Relaxed structures: LaNi2SbN

In LaNi2SbN, a fraction x of the N atoms was replaced by C. Every composition used one cell of 10 atoms with 2 of these sites, and the atoms and the lattice relaxed.

LaNi2SbN (Cmcm), relaxed in PBEsol (our DFT code):
{"group": "Cmcm", "cell": {"a": 3.76, "b": 12.014, "c": 7.026}, "sites": [["La", "4c", 0, 0.4651, 0.75], ["N", "4a", 0, 0, 0], ["Ni", "8f", 0, 0.152, 0.5529], ["Sb", "4c", 0, 0.2654, 0.25]]}

LaNi2SbN (Cmcm), relaxed in BEEF-vdW (VASP):
{"group": "Cmcm", "cell": {"a": 3.773, "b": 12.392, "c": 7.183}, "sites": [["La", "4c", 0, 0.4676, 0.75], ["N", "4a", 0, 0, 0], ["Ni", "8f", 0, 0.152, 0.5517], ["Sb", "4c", 0, 0.264, 0.25]]}

LaNi2SbN (Cmcm), relaxed in r2SCAN+rVV10 (our DFT code):
{"group": "Cmcm", "cell": {"a": 3.78, "b": 12.085, "c": 7.049}, "sites": [["La", "4c", 0, 0.4647, 0.75], ["N", "4a", 0, 0, 0], ["Ni", "8f", 0, 0.1528, 0.5534], ["Sb", "4c", 0, 0.2657, 0.25]]}

LaNi2SbN (Cmcm), relaxed in HSE06 (our DFT code):
{"group": "Cmcm", "cell": {"a": 3.716, "b": 12.204, "c": 7.087}, "sites": [["La", "4c", 0, 0.4668, 0.75], ["N", "4a", 0, 0, 0], ["Ni", "8f", 0, 0.1534, 0.5525], ["Sb", "4c", 0, 0.2632, 0.25]]}

LaNi2SbN (Cmcm), relaxed in HSE03 (our DFT code):
{"group": "Cmcm", "cell": {"a": 3.722, "b": 12.22, "c": 7.09}, "sites": [["La", "4c", 0, 0.4668, 0.75], ["N", "4a", 0, 0, 0], ["Ni", "8f", 0, 0.1528, 0.5526], ["Sb", "4c", 0, 0.2633, 0.25]]}

La2Ni4Sb2CN (C2/m), relaxed in PBEsol (our DFT code):
{"group": "C2/m", "cell": {"a": 11.867, "b": 3.919, "c": 6.932, "beta": 90.53}, "sites": [["C", "2a", 0, 0, 0], ["La", "4i", 0.0423, 0.5, 0.7359], ["N", "2c", 0, 0, 0.5], ["Ni", "4i", 0.1453, 0, 0.0578], ["Ni", "4i", 0.1539, 0, 0.4379], ["Sb", "4i", 0.2316, 0.5, 0.246]]}

La2Ni4Sb2CN (C2/m), relaxed in BEEF-vdW (VASP):
{"group": "C2/m", "cell": {"a": 12.182, "b": 3.935, "c": 7.117, "beta": 90.46}, "sites": [["C", "2a", 0, 0, 0], ["La", "4i", 0.0401, 0.5, 0.7354], ["N", "2c", 0, 0, 0.5], ["Ni", "4i", 0.1437, 0, 0.0562], ["Ni", "4i", 0.1557, 0, 0.4403], ["Sb", "4i", 0.2326, 0.5, 0.2444]]}

La2Ni4Sb2CN (C2/m), relaxed in r2SCAN+rVV10 (our DFT code):
{"group": "C2/m", "cell": {"a": 11.961, "b": 3.948, "c": 6.947, "beta": 90.78}, "sites": [["C", "2a", 0, 0, 0], ["La", "4i", 0.0437, 0.5, 0.7342], ["N", "2c", 0, 0, 0.5], ["Ni", "4i", 0.1434, 0, 0.0584], ["Ni", "4i", 0.1542, 0, 0.4355], ["Sb", "4i", 0.231, 0.5, 0.2456]]}

La2Ni4Sb2CN (C2/m), relaxed in HSE06 (our DFT code):
{"group": "C2/m", "cell": {"a": 12.002, "b": 3.927, "c": 6.972, "beta": 91.4}, "sites": [["C", "2a", 0, 0, 0], ["La", "4i", 0.0438, 0.5, 0.7307], ["N", "2c", 0, 0, 0.5], ["Ni", "4i", 0.142, 0, 0.056], ["Ni", "4i", 0.1547, 0, 0.4341], ["Sb", "4i", 0.2319, 0.5, 0.2445]]}

La2Ni4Sb2CN (C2/m), relaxed in HSE03 (our DFT code):
{"group": "C2/m", "cell": {"a": 12.013, "b": 3.931, "c": 6.977, "beta": 91.31}, "sites": [["C", "2a", 0, 0, 0], ["La", "4i", 0.0437, 0.5, 0.7313], ["N", "2c", 0, 0, 0.5], ["Ni", "4i", 0.142, 0, 0.0564], ["Ni", "4i", 0.1542, 0, 0.4344], ["Sb", "4i", 0.2319, 0.5, 0.2448]]}

LaNi2SbC (Cmcm), relaxed in PBEsol (our DFT code):
{"group": "Cmcm", "cell": {"a": 4.064, "b": 11.843, "c": 6.821}, "sites": [["C", "4a", 0, 0, 0], ["La", "4c", 0, 0.449, 0.75], ["Ni", "8f", 0, 0.1448, 0.5657], ["Sb", "4c", 0, 0.2716, 0.25]]}

LaNi2SbC (Cmcm), relaxed in BEEF-vdW (VASP):
{"group": "Cmcm", "cell": {"a": 4.111, "b": 12.127, "c": 6.971}, "sites": [["C", "4a", 0, 0, 0], ["La", "4c", 0, 0.4491, 0.75], ["Ni", "8f", 0, 0.1436, 0.5653], ["Sb", "4c", 0, 0.2715, 0.25]]}

LaNi2SbC (Cmcm), relaxed in r2SCAN+rVV10 (our DFT code):
{"group": "Cmcm", "cell": {"a": 4.095, "b": 11.935, "c": 6.852}, "sites": [["C", "4a", 0, 0, 0], ["La", "4c", 0, 0.4473, 0.75], ["Ni", "8f", 0, 0.1431, 0.567], ["Sb", "4c", 0, 0.2725, 0.25]]}

LaNi2SbC (Cmcm), relaxed in HSE06 (our DFT code):
{"group": "Cmcm", "cell": {"a": 4.1, "b": 11.895, "c": 6.869}, "sites": [["C", "4a", 0, 0, 0], ["La", "4c", 0, 0.4451, 0.75], ["Ni", "8f", 0, 0.1425, 0.5666], ["Sb", "4c", 0, 0.2727, 0.25]]}

LaNi2SbC (Cmcm), relaxed in HSE03 (our DFT code):
{"group": "Cmcm", "cell": {"a": 4.102, "b": 11.904, "c": 6.879}, "sites": [["C", "4a", 0, 0, 0], ["La", "4c", 0, 0.4458, 0.75], ["Ni", "8f", 0, 0.1427, 0.5666], ["Sb", "4c", 0, 0.2726, 0.25]]}
